Relaxed structures: Zr2NbN3

In Zr2NbN3, every Nb atom was replaced by Ti, Hf or Ta. Each began in the structure of Zr2NbN3, and the atoms and the lattice relaxed within its symmetry.

Zr2NbN3 (Immm), relaxed in r2SCAN (our DFT code):
{"group": "Immm", "cell": {"a": 3.198, "b": 4.519, "c": 9.639}, "sites": [["N", "2a", 0, 0, 0], ["N", "4i", 0, 0, 0.3309], ["Nb", "2d", 0, 0.5, 0], ["Zr", "4j", 0, 0.5, 0.3378]]}

Zr2NbN3 (Immm), relaxed in SOGGA (VASP):
{"group": "Immm", "cell": {"a": 3.167, "b": 4.482, "c": 9.522}, "sites": [["N", "2a", 0, 0, 0], ["N", "4i", 0, 0, 0.3336], ["Nb", "2d", 0, 0.5, 0], ["Zr", "4j", 0, 0.5, 0.3361]]}

Zr2NbN3 (Immm), relaxed in r2SCAN+D3(BJ) (our DFT code):
{"group": "Immm", "cell": {"a": 3.187, "b": 4.504, "c": 9.599}, "sites": [["N", "2a", 0, 0, 0], ["N", "4i", 0, 0, 0.3311], ["Nb", "2d", 0, 0.5, 0], ["Zr", "4j", 0, 0.5, 0.3376]]}

Zr2NbN3 (Immm), relaxed in HSE06 (our DFT code):
{"group": "Immm", "cell": {"a": 3.188, "b": 4.489, "c": 9.566}, "sites": [["N", "2a", 0, 0, 0], ["N", "4i", 0, 0, 0.3302], ["Nb", "2d", 0, 0.5, 0], ["Zr", "4j", 0, 0.5, 0.3381]]}

Zr2NbN3 (Immm), relaxed in HISS (our DFT code):
{"group": "Immm", "cell": {"a": 3.182, "b": 4.478, "c": 9.559}, "sites": [["N", "2a", 0, 0, 0], ["N", "4i", 0, 0, 0.3292], ["Nb", "2d", 0, 0.5, 0], ["Zr", "4j", 0, 0.5, 0.3384]]}

Zr2NbN3 (Immm), relaxed in vdW-DF-C09 (SIESTA):
{"group": "Immm", "cell": {"a": 3.184, "b": 4.506, "c": 9.585}, "sites": [["N", "2a", 0, 0, 0], ["N", "4i", 0, 0, 0.3326], ["Nb", "2d", 0, 0.5, 0], ["Zr", "4j", 0, 0.5, 0.3366]]}

Zr2TiN3 (Immm), relaxed in r2SCAN (our DFT code):
{"group": "Immm", "cell": {"a": 3.171, "b": 4.493, "c": 9.502}, "sites": [["N", "2a", 0, 0, 0], ["N", "4i", 0, 0, 0.3396], ["Ti", "2d", 0, 0.5, 0], ["Zr", "4j", 0, 0.5, 0.3352]]}

Zr2TiN3 (Immm), relaxed in SOGGA (VASP):
{"group": "Immm", "cell": {"a": 3.141, "b": 4.454, "c": 9.412}, "sites": [["N", "2a", 0, 0, 0], ["N", "4i", 0, 0, 0.3407], ["Ti", "2d", 0, 0.5, 0], ["Zr", "4j", 0, 0.5, 0.3343]]}

Zr2TiN3 (Immm), relaxed in r2SCAN+D3(BJ) (our DFT code):
{"group": "Immm", "cell": {"a": 3.158, "b": 4.477, "c": 9.466}, "sites": [["N", "2a", 0, 0, 0], ["N", "4i", 0, 0, 0.3399], ["Ti", "2d", 0, 0.5, 0], ["Zr", "4j", 0, 0.5, 0.3351]]}

Zr2TiN3 (Immm), relaxed in HSE06 (our DFT code):
{"group": "Immm", "cell": {"a": 3.149, "b": 4.467, "c": 9.464}, "sites": [["N", "2a", 0, 0, 0], ["N", "4i", 0, 0, 0.3399], ["Ti", "2d", 0, 0.5, 0], ["Zr", "4j", 0, 0.5, 0.3358]]}

Zr2TiN3 (Immm), relaxed in HISS (our DFT code):
{"group": "Immm", "cell": {"a": 3.144, "b": 4.457, "c": 9.448}, "sites": [["N", "2a", 0, 0, 0], ["N", "4i", 0, 0, 0.3394], ["Ti", "2d", 0, 0.5, 0], ["Zr", "4j", 0, 0.5, 0.3366]]}

Zr2HfN3 (Immm), relaxed in SOGGA (VASP):
{"group": "Immm", "cell": {"a": 3.198, "b": 4.521, "c": 9.606}, "sites": [["Hf", "2d", 0, 0.5, 0], ["N", "2a", 0, 0, 0], ["N", "4i", 0, 0, 0.3387], ["Zr", "4j", 0, 0.5, 0.3319]]}

Zr2HfN3 (Immm), relaxed in r2SCAN+D3(BJ) (our DFT code):
{"group": "Immm", "cell": {"a": 3.217, "b": 4.548, "c": 9.668}, "sites": [["Hf", "2d", 0, 0.5, 0], ["N", "2a", 0, 0, 0], ["N", "4i", 0, 0, 0.3391], ["Zr", "4j", 0, 0.5, 0.3316]]}

Zr2HfN3 (Immm), relaxed in HSE06 (our DFT code):
{"group": "Immm", "cell": {"a": 3.212, "b": 4.544, "c": 9.677}, "sites": [["Hf", "2d", 0, 0.5, 0], ["N", "2a", 0, 0, 0], ["N", "4i", 0, 0, 0.3384], ["Zr", "4j", 0, 0.5, 0.3315]]}

Zr2HfN3 (Immm), relaxed in HISS (our DFT code):
{"group": "Immm", "cell": {"a": 3.205, "b": 4.537, "c": 9.657}, "sites": [["Hf", "2d", 0, 0.5, 0], ["N", "2a", 0, 0, 0], ["N", "4i", 0, 0, 0.3385], ["Zr", "4j", 0, 0.5, 0.3315]]}

Zr2HfN3 (Immm), relaxed in vdW-DF-C09 (SIESTA):
{"group": "Immm", "cell": {"a": 3.217, "b": 4.546, "c": 9.659}, "sites": [["Hf", "2d", 0, 0.5, 0], ["N", "2a", 0, 0, 0], ["N", "4i", 0, 0, 0.3385], ["Zr", "4j", 0, 0.5, 0.3319]]}

Zr2TaN3 (Immm), relaxed in PBEsol (our DFT code):
{"group": "Immm", "cell": {"a": 3.167, "b": 4.492, "c": 9.524}, "sites": [["N", "2a", 0, 0, 0], ["N", "4i", 0, 0, 0.3386], ["Ta", "2d", 0, 0.5, 0], ["Zr", "4j", 0, 0.5, 0.3335]]}

Zr2TaN3 (Immm), relaxed in SOGGA (VASP):
{"group": "Immm", "cell": {"a": 3.161, "b": 4.483, "c": 9.508}, "sites": [["N", "2a", 0, 0, 0], ["N", "4i", 0, 0, 0.3385], ["Ta", "2d", 0, 0.5, 0], ["Zr", "4j", 0, 0.5, 0.3335]]}

Zr2TaN3 (Immm), relaxed in r2SCAN+D3(BJ) (our DFT code):
{"group": "Immm", "cell": {"a": 3.178, "b": 4.506, "c": 9.551}, "sites": [["N", "2a", 0, 0, 0], ["N", "4i", 0, 0, 0.3381], ["Ta", "2d", 0, 0.5, 0], ["Zr", "4j", 0, 0.5, 0.3342]]}

Zr2TaN3 (Immm), relaxed in HSE06 (our DFT code):
{"group": "Immm", "cell": {"a": 3.182, "b": 4.495, "c": 9.524}, "sites": [["N", "2a", 0, 0, 0], ["N", "4i", 0, 0, 0.3366], ["Ta", "2d", 0, 0.5, 0], ["Zr", "4j", 0, 0.5, 0.3352]]}

Zr2TaN3 (Immm), relaxed in HISS (our DFT code):
{"group": "Immm", "cell": {"a": 3.176, "b": 4.484, "c": 9.508}, "sites": [["N", "2a", 0, 0, 0], ["N", "4i", 0, 0, 0.3359], ["Ta", "2d", 0, 0.5, 0], ["Zr", "4j", 0, 0.5, 0.3357]]}

Zr2HfN3 (Immm), held on the lattice of Zr2NbN3, relaxed in r2SCAN (our DFT code):
{"group": "Immm", "cell": {"a": 3.198, "b": 4.519, "c": 9.638}, "sites": [["Hf", "2d", 0, 0.5, 0], ["N", "2a", 0, 0, 0], ["N", "4i", 0, 0, 0.3389], ["Zr", "4j", 0, 0.5, 0.3316]]}

Zr2HfN3 (Immm), held on the lattice of Zr2NbN3, relaxed in PBEsol (our DFT code):
{"group": "Immm", "cell": {"a": 3.174, "b": 4.492, "c": 9.547}, "sites": [["Hf", "2d", 0, 0.5, 0], ["N", "2a", 0, 0, 0], ["N", "4i", 0, 0, 0.3377], ["Zr", "4j", 0, 0.5, 0.3321]]}

Zr2HfN3 (Immm), held on the lattice of Zr2NbN3, relaxed in SOGGA (VASP):
{"group": "Immm", "cell": {"a": 3.167, "b": 4.482, "c": 9.523}, "sites": [["Hf", "2d", 0, 0.5, 0], ["N", "2a", 0, 0, 0], ["N", "4i", 0, 0, 0.3384], ["Zr", "4j", 0, 0.5, 0.3319]]}

Zr2HfN3 (Immm), held on the lattice of Zr2NbN3, relaxed in r2SCAN+D3(BJ) (our DFT code):
{"group": "Immm", "cell": {"a": 3.187, "b": 4.504, "c": 9.599}, "sites": [["Hf", "2d", 0, 0.5, 0], ["N", "2a", 0, 0, 0], ["N", "4i", 0, 0, 0.3388], ["Zr", "4j", 0, 0.5, 0.3316]]}

Zr2HfN3 (Immm), held on the lattice of Zr2NbN3, relaxed in HSE06 (our DFT code):
{"group": "Immm", "cell": {"a": 3.188, "b": 4.489, "c": 9.567}, "sites": [["Hf", "2d", 0, 0.5, 0], ["N", "2a", 0, 0, 0], ["N", "4i", 0, 0, 0.338], ["Zr", "4j", 0, 0.5, 0.3315]]}

Zr2HfN3 (Immm), held on the lattice of Zr2NbN3, relaxed in HISS (our DFT code):
{"group": "Immm", "cell": {"a": 3.183, "b": 4.479, "c": 9.559}, "sites": [["Hf", "2d", 0, 0.5, 0], ["N", "2a", 0, 0, 0], ["N", "4i", 0, 0, 0.3381], ["Zr", "4j", 0, 0.5, 0.3315]]}
